Trigonal Hf2NbZr3C3N3 from first principles

This crystal was built from HfZrCN (P3m1; itself made from ZrN by substitution) by replacing 33.3% of the Hf by Nb in an ordered pattern.

How was it computed?
Our DFT code relaxed the cell in PBE, with our DFT code's soft PAW datasets, plane waves to 420 eV, Gaussian smearing of 0.1 eV. A copy was also relaxed with the machine-learned potential SevenNet-l3i5.

Computing times, on virtual CPUs of a shared Intel Xeon (Granite Rapids) server
Method | k-points | One run
PBE (our DFT code) | 6×6×6 | 1.7 min on 1 CPU
r2SCAN (VASP) | 6×6×6 | not given
SevenNet-l3i5 | n/a | 1 s on 1 CPU
One run is the wall time to compute the 12-atom cell from scratch, at fixed geometry with those k-points, plus any analysis of its bands, orbitals and charges, which differs between methods.

The density of states is a broadened average over interpolated bands, and can be 20% or more from the value at the Fermi level itself. The formation energy's elemental references include diamond-cubic C.

Where are the atoms?
The crystal is trigonal (P31m). Its primitive cell in fractional coordinates:
a, b, c = 5.511, 5.538, 5.538 Å; α, β, γ = 120°, 90°, 90°
C 0.5056 0 0.9932
C 0.5056 0.3266 0.6667
C 0.5056 0.6734 0.3401
N 0.9956 0 0.997
N 0.9956 0.3304 0.6667
N 0.9956 0.6696 0.3363
Zr 0.2549 0.3359 0.0025
Zr 0.2549 0.6641 0.6667
Zr 0.2549 0 0.3308
Nb 0.7337 0 0.6667
Hf 0.749 0.3333 0.3333
Hf 0.749 0.6667 0

What does the calculation predict?
Property | PBE | SevenNet-l3i5
Formation energy (eV/atom) | −1.141 | −1.201
Volume per atom (Å³) | 12.20 | 12.35
Bulk modulus (GPa) | 239 | 255
Density of states within 0.4 eV of E_F (states/eV per atom) | 0.31 | n/a
Shear modulus (GPa) | 138 | 129

It has no band gap in PBE.

What is known of its stability?
At 0 K, PBE finds no imaginary vibration at the zone centre. Its PBE energy of mixing from HfZrCN and NbZrCN in the P3m1 structure is +7 meV/atom.